Relaxed structures: VWMoSi6

Shear strain was applied to VWMoSi6 between [100] and [010]. The strain is the decrease of the right angle between them, in hundredths of a radian. Indices refer to the conventional cell of the ordered crystal (Fmm2). Only the atoms relaxed in the strained cells.

VWMoSi6 (Fmm2), +2.25% shear strain between [100] and [010], relaxed in PBE:
{"group": "C2", "cell": {"a": 4.527, "b": 13.566, "c": 4.488, "beta": 118.99}, "sites": [["Mo", "2a", 0, 0.9999, 0], ["Si", "4c", 0.164, 0.5022, 0.3293], ["Si", "4c", 0.1641, 0.8315, 0.3297], ["Si", "4c", 0.1669, 0.1663, 0.333], ["V", "2a", 0, 0.6666, 0], ["W", "2a", 0, 0.3335, 0]]}

VWMoSi6 (Fmm2), +4.5% shear strain between [100] and [010], relaxed in PBE:
{"group": "C2", "cell": {"a": 4.528, "b": 13.566, "c": 4.444, "beta": 118.02}, "sites": [["Mo", "2a", 0, 0.9999, 0], ["Si", "4c", 0.1633, 0.8315, 0.3297], ["Si", "4c", 0.1634, 0.5022, 0.3293], ["Si", "4c", 0.1674, 0.1663, 0.3331], ["V", "2a", 0, 0.6666, 0], ["W", "2a", 0, 0.3335, 0]]}

VWMoSi6 (Fmm2), +6.75% shear strain between [100] and [010], relaxed in PBE:
{"group": "C2", "cell": {"a": 4.529, "b": 13.566, "c": 4.4, "beta": 117.03}, "sites": [["Mo", "2a", 0, 0.9999, 0], ["Si", "4c", 0.1626, 0.8315, 0.3297], ["Si", "4c", 0.1628, 0.5022, 0.3293], ["Si", "4c", 0.1678, 0.1663, 0.3333], ["V", "2a", 0, 0.6666, 0], ["W", "2a", 0, 0.3335, 0]]}
